Relaxed structures: WC

One point defect at a time was put into WC: C vacancy; W vacancy; O interstitial. The perfect cell has 36 atoms. Its lattice was held, and the atoms relaxed.

A neutral C vacancy in WC (P-6m2), 36-atom cell, relaxed in PBEsol (VASP):
{"group": "R3m", "cell": {"a": 8.704, "c": 16.988}, "sites": [["C", "3a", 0, 0, 0.0284], ["C", "3a", 0, 0, 0.3603], ["C", "3a", 0, 0, 0.528], ["C", "3a", 0, 0, 0.6945], ["C", "3a", 0, 0, 0.861], ["C", "18c", 0.0008, 0.3338, 0.6945], ["C", "18c", 0.0028, 0.3355, 0.8611], ["W", "9b", 0.2218, 0.4436, 0.2779], ["W", "9b", 0.2219, 0.4438, 0.9456], ["W", "9b", 0.2219, 0.1109, 0.944], ["W", "9b", 0.222, 0.4439, 0.1114], ["W", "9b", 0.2221, 0.4441, 0.4448], ["W", "9b", 0.2221, 0.4442, 0.7763]]}

A neutral W vacancy in WC (P-6m2), 36-atom cell, relaxed in PBEsol (VASP):
{"group": "R3m", "cell": {"a": 8.704, "c": 16.988}, "sites": [["C", "9b", 0.0985, 0.5493, 0.5811], ["C", "9b", 0.0997, 0.5498, 0.7526], ["C", "9b", 0.11, 0.555, 0.0818], ["C", "9b", 0.1105, 0.5553, 0.9164], ["C", "9b", 0.1109, 0.2217, 0.5842], ["C", "9b", 0.111, 0.2219, 0.7504], ["W", "3a", 0, 0, 0.161], ["W", "3a", 0, 0, 0.3322], ["W", "3a", 0, 0, 0.4998], ["W", "3a", 0, 0, 0.6681], ["W", "3a", 0, 0, 0.8398], ["W", "18c", 0.001, 0.3336, 0.1666], ["W", "18c", 0.0016, 0.3379, 0.6666]]}

A neutral O interstitial in WC (P-6m2), 36-atom cell, relaxed in PBEsol (VASP):
{"group": "R3m", "cell": {"a": 8.704, "c": 16.988}, "sites": [["C", "3a", 0, 0, 0.0237], ["C", "3a", 0, 0, 0.1559], ["C", "3a", 0, 0, 0.3658], ["C", "3a", 0, 0, 0.5274], ["C", "3a", 0, 0, 0.693], ["C", "3a", 0, 0, 0.8595], ["C", "18c", 0.002, 0.3342, 0.3597], ["C", "18c", 0.0024, 0.3338, 0.8604], ["O", "3a", 0, 0, 0.2327], ["W", "9b", 0.2166, 0.4333, 0.9492], ["W", "9b", 0.2167, 0.4334, 0.7717], ["W", "9b", 0.2221, 0.4441, 0.609], ["W", "9b", 0.2222, 0.4443, 0.277], ["W", "9b", 0.2222, 0.4444, 0.4436], ["W", "9b", 0.2222, 0.4444, 0.112]]}
